Relaxed structures: Zr2W3TiC6

Biaxial strain was applied to Zr2W3TiC6 in the (100) plane. Positive strain is tensile. The atoms and the rest of the lattice relaxed, so that the only stress is the imposed one.

Zr2W3TiC6 (P4mm), -1% biaxial strain in the (100) plane, relaxed in r2SCAN (VASP):
{"group": "Pmm2", "cell": {"a": 3.133, "b": 3.19, "c": 13.23}, "sites": [["C", "1a", 0, 0, 0.1742], ["C", "1a", 0, 0, 0.494], ["C", "1a", 0, 0, 0.8336], ["C", "1d", 0.5, 0.5, 0.3332], ["C", "1d", 0.5, 0.5, 0.6651], ["C", "1d", 0.5, 0.5, 0.999], ["Ti", "1d", 0.5, 0.5, 0.1715], ["W", "1a", 0, 0, 0.3288], ["W", "1d", 0.5, 0.5, 0.4998], ["W", "1d", 0.5, 0.5, 0.8323], ["Zr", "1a", 0, 0, 0.0046], ["Zr", "1a", 0, 0, 0.664]]}

Zr2W3TiC6 (P4mm), -1% biaxial strain in the (100) plane, relaxed in PBEsol (VASP):
{"group": "Pmm2", "cell": {"a": 3.112, "b": 3.169, "c": 13.134}, "sites": [["C", "1a", 0, 0, 0.1736], ["C", "1a", 0, 0, 0.4943], ["C", "1a", 0, 0, 0.8337], ["C", "1d", 0.5, 0.5, 0.3329], ["C", "1d", 0.5, 0.5, 0.6653], ["C", "1d", 0.5, 0.5, 0.9995], ["Ti", "1d", 0.5, 0.5, 0.1709], ["W", "1a", 0, 0, 0.329], ["W", "1d", 0.5, 0.5, 0.4997], ["W", "1d", 0.5, 0.5, 0.8327], ["Zr", "1a", 0, 0, 0.0045], ["Zr", "1a", 0, 0, 0.6641]]}

Zr2W3TiC6 (P4mm), +1% biaxial strain in the (100) plane, relaxed in r2SCAN (VASP):
{"group": "Pmm2", "cell": {"a": 3.143, "b": 3.197, "c": 13.497}, "sites": [["C", "1a", 0, 0, 0.1668], ["C", "1a", 0, 0, 0.5064], ["C", "1a", 0, 0, 0.8258], ["C", "1d", 0.5, 0.5, 0.0047], ["C", "1d", 0.5, 0.5, 0.3336], ["C", "1d", 0.5, 0.5, 0.6655], ["Ti", "1d", 0.5, 0.5, 0.827], ["W", "1a", 0, 0, 0.6739], ["W", "1d", 0.5, 0.5, 0.169], ["W", "1d", 0.5, 0.5, 0.4967], ["Zr", "1a", 0, 0, 0.3362], ["Zr", "1a", 0, 0, 0.9946]]}

Zr2W3TiC6 (P4mm), +1% biaxial strain in the (100) plane, relaxed in PBEsol (VASP):
{"group": "Pmm2", "cell": {"a": 3.12, "b": 3.175, "c": 13.399}, "sites": [["C", "1a", 0, 0, 0.1665], ["C", "1a", 0, 0, 0.5064], ["C", "1a", 0, 0, 0.8262], ["C", "1d", 0.5, 0.5, 0.004], ["C", "1d", 0.5, 0.5, 0.3335], ["C", "1d", 0.5, 0.5, 0.6657], ["Ti", "1d", 0.5, 0.5, 0.8276], ["W", "1a", 0, 0, 0.6733], ["W", "1d", 0.5, 0.5, 0.1685], ["W", "1d", 0.5, 0.5, 0.4974], ["Zr", "1a", 0, 0, 0.3363], ["Zr", "1a", 0, 0, 0.9946]]}

Zr2W3TiC6 (P4mm), +2% biaxial strain in the (100) plane, relaxed in r2SCAN (VASP):
{"group": "Pmm2", "cell": {"a": 3.124, "b": 3.228, "c": 13.631}, "sites": [["C", "1a", 0, 0, 0.167], ["C", "1a", 0, 0, 0.5061], ["C", "1a", 0, 0, 0.8255], ["C", "1d", 0.5, 0.5, 0.0059], ["C", "1d", 0.5, 0.5, 0.3338], ["C", "1d", 0.5, 0.5, 0.6651], ["Ti", "1d", 0.5, 0.5, 0.826], ["W", "1a", 0, 0, 0.6743], ["W", "1d", 0.5, 0.5, 0.1695], ["W", "1d", 0.5, 0.5, 0.4959], ["Zr", "1a", 0, 0, 0.3361], ["Zr", "1a", 0, 0, 0.9946]]}

Zr2W3TiC6 (P4mm), +2% biaxial strain in the (100) plane, relaxed in PBEsol (VASP):
{"group": "Pmm2", "cell": {"a": 3.1, "b": 3.207, "c": 13.532}, "sites": [["C", "1a", 0, 0, 0.1668], ["C", "1a", 0, 0, 0.5063], ["C", "1a", 0, 0, 0.8259], ["C", "1d", 0.5, 0.5, 0.0053], ["C", "1d", 0.5, 0.5, 0.3335], ["C", "1d", 0.5, 0.5, 0.6653], ["Ti", "1d", 0.5, 0.5, 0.8268], ["W", "1a", 0, 0, 0.6738], ["W", "1d", 0.5, 0.5, 0.1689], ["W", "1d", 0.5, 0.5, 0.4966], ["Zr", "1a", 0, 0, 0.3362], ["Zr", "1a", 0, 0, 0.9946]]}

Zr2W3TiC6 (P4mm), +2% biaxial strain in the (100) plane, other dimensions held, relaxed in r2SCAN (VASP):
{"group": "Pmm2", "cell": {"a": 3.165, "b": 3.228, "c": 13.631}, "sites": [["C", "1a", 0, 0, 0.1671], ["C", "1a", 0, 0, 0.5062], ["C", "1a", 0, 0, 0.8252], ["C", "1d", 0.5, 0.5, 0.0056], ["C", "1d", 0.5, 0.5, 0.3339], ["C", "1d", 0.5, 0.5, 0.6652], ["Ti", "1d", 0.5, 0.5, 0.8259], ["W", "1a", 0, 0, 0.6742], ["W", "1d", 0.5, 0.5, 0.1697], ["W", "1d", 0.5, 0.5, 0.4961], ["Zr", "1a", 0, 0, 0.3362], ["Zr", "1a", 0, 0, 0.9947]]}

Zr2W3TiC6 (P4mm), +2% biaxial strain in the (100) plane, other dimensions held, relaxed in PBEsol (VASP):
{"group": "Pmm2", "cell": {"a": 3.144, "b": 3.207, "c": 13.532}, "sites": [["C", "1a", 0, 0, 0.1668], ["C", "1a", 0, 0, 0.5063], ["C", "1a", 0, 0, 0.8257], ["C", "1d", 0.5, 0.5, 0.0049], ["C", "1d", 0.5, 0.5, 0.3338], ["C", "1d", 0.5, 0.5, 0.6653], ["Ti", "1d", 0.5, 0.5, 0.8267], ["W", "1a", 0, 0, 0.6736], ["W", "1d", 0.5, 0.5, 0.169], ["W", "1d", 0.5, 0.5, 0.4969], ["Zr", "1a", 0, 0, 0.3363], ["Zr", "1a", 0, 0, 0.9947]]}
